Trigonal V5Al2C3 from first principles

The starting structure is a calculated one, made by putting other elements into a structure from the Materials Project or the Crystallography Open Database and relaxing it with the learned potential PET-OMat.

Method
Our DFT code relaxed the cell in r2SCAN, with our DFT code's soft PAW datasets, plane waves to 500 eV, Gaussian smearing of 0.1 eV. A copy was also relaxed with the hybrid HSE06 (our DFT code), PBEsol (our DFT code) and the machine-learned potential SevenNet-l3i5.

Computing times, on virtual CPUs of a shared AMD EPYC server
Method | k-points | One run
r2SCAN (our DFT code) | 13×13×13 | 2.3 min on 1 CPU
r2SCAN (VASP) | 13×13×13 | not given
PBEsol (our DFT code) | 13×13×13 | 82 s on 1 CPU
r2SCAN+D3(BJ)-ATM (our DFT code) | 13×13×13 | 74 s on 1 CPU
HISS (our DFT code) | 12×12×12 | 52 s on 16 CPUs
HSE06 (our DFT code) | 12×12×12 | 40 s on 16 CPUs
SevenNet-l3i5 | n/a | under 1 s on 1 CPU
One run is the wall time to compute the 10-atom cell from scratch, at fixed geometry with those k-points, plus any analysis of its bands, orbitals and charges, which differs between methods.

The formation energy's elemental references include diamond-cubic C. HSE06 tends to make a metal's bands too wide and its moments too large, so a GGA is often nearer to measurement. The density of states is a broadened average over interpolated bands, and can be 20% or more from the value at the Fermi level itself. The k-mesh alone can make changes of about 3% in the density of states, so its trend here is hardly resolved.

Structure
The crystal is trigonal (R-3m). Its primitive cell in fractional coordinates:
a, b, c = 2.898, 2.898, 15.571 Å; α, β, γ = 90°, 95.34°, 120°
C 0 0.5 0.5
C 0.7199 0.3599 0.0798
C 0.2801 0.6401 0.9202
Al 0.1924 0.0962 0.2886
Al 0.8076 0.9038 0.7114
V 0 0 0
V 0.3815 0.1908 0.5723
V 0.6185 0.8092 0.4277
V 0.5672 0.2836 0.8508
V 0.4328 0.7164 0.1492

Properties
Property | r2SCAN | HSE06 | PBEsol | SevenNet-l3i5
Formation energy (eV/atom) | −0.638 | −0.664 | −0.594 | −0.557
Volume per atom (Å³) | 11.26 | 11.01 | 11.10 | 11.49
Bulk modulus (GPa) | n/a | n/a | 199 | 171
Density of states at E_F (states/eV per atom) | 0.50 | 0.37 | 0.50 | n/a
Shear modulus (GPa) | n/a | n/a | 152 | 65
Debye temperature from elasticity (K) | n/a | n/a | 800 | 533

It has no band gap in r2SCAN, and the states at the Fermi level are mainly V d. It has none in HISS or HSE06 either.

Stability
At 0 K, PBEsol finds no imaginary vibration at the zone centre.